Relaxed structures: TlBr

In TlBr, every Tl atom was replaced by Rb, In or Cs. Each began in the structure of TlBr, and the atoms and the lattice relaxed within its symmetry.

CsBr (Pm-3m), held on the lattice of TlBr, relaxed in PBE (GPAW):
{"group": "Pm-3m", "cell": {"a": 4.045}, "sites": [["Br", "1b", 0.5, 0.5, 0.5], ["Cs", "1a", 0, 0, 0]]}
